Tetragonal SrAgTeCl from first principles

The starting structure is a calculated one, made by putting other elements into a structure from the Materials Project or the Crystallography Open Database and relaxing it with the learned potential PET-OMat.

The geometry is from r2SCAN (our DFT code, 500 eV cutoff) under symmetry constraints. Single-point runs followed with the hybrid HSE06 (our DFT code). Values from PBEsol (our DFT code) and the machine-learned potential PET-OMAD-S follow a separate relaxation.

Computing times, on virtual CPUs of a shared AMD EPYC server
Method | k-points | One run
r2SCAN (our DFT code) | 6×6×3 | 50 s on 1 CPU
PBEsol (our DFT code) | 6×6×3 | 32 s on 1 CPU
MS2 (GPAW) | 6×6×3 | not given
MGGAC (VASP) | 6×6×3 | not given
SCAN0 (VASP) | 3×3×2 | not given
HSE06 (our DFT code) | 3×3×2 | 58 s on 1 CPU
PET-OMAD-S | n/a | under 1 s on 1 CPU
One run is the wall time to compute the 8-atom cell from scratch, at fixed geometry with those k-points, plus any analysis of its bands, orbitals and charges, which differs between methods.

Spin-orbit coupling is left out of the properties listed below, though the crystal holds Te.

Property | r2SCAN | HSE06 | PBEsol | PET-OMAD-S
Band gap (eV) | 1.97 | 2.30 | 1.50 | n/a
Formation energy (eV/atom) | −1.597 | n/a | −1.404 | −1.394
Volume per atom (Å³) | 26.98 | n/a | 25.46 | 25.55
Mean static permittivity | 14.5 | n/a | 14.8 | n/a
Bulk modulus (GPa) | n/a | n/a | 41 | 38
Harmonic-mean electron mass (m_e) | 0.249 | n/a | 0.209 | n/a

In r2SCAN the gap is direct; the valence edge is mainly Te p. SCAN0 typically makes a semiconductor's gap 0.7 eV too wide. The hybrid SCAN0 in the program VASP disagrees on the band gap, giving 3.25 eV.

At 0 K, r2SCAN finds no imaginary vibration at the zone centre.

The crystal is tetragonal (P4/nmm). Its primitive cell in POSCAR format:
SrAgTeCl
1.0
4.6454 0 0
0 4.6454 0
0 0 10.0034
Cl Sr Ag Te
2 2 2 2
Direct
0 0 0.5
0.5 0.5 0.5
0.5 0 0.3192
0 0.5 0.6808
0 0 0
0.5 0.5 0
0.5 0 0.8232
0 0.5 0.1768

Sr has 4 Cl at 2.94 Å.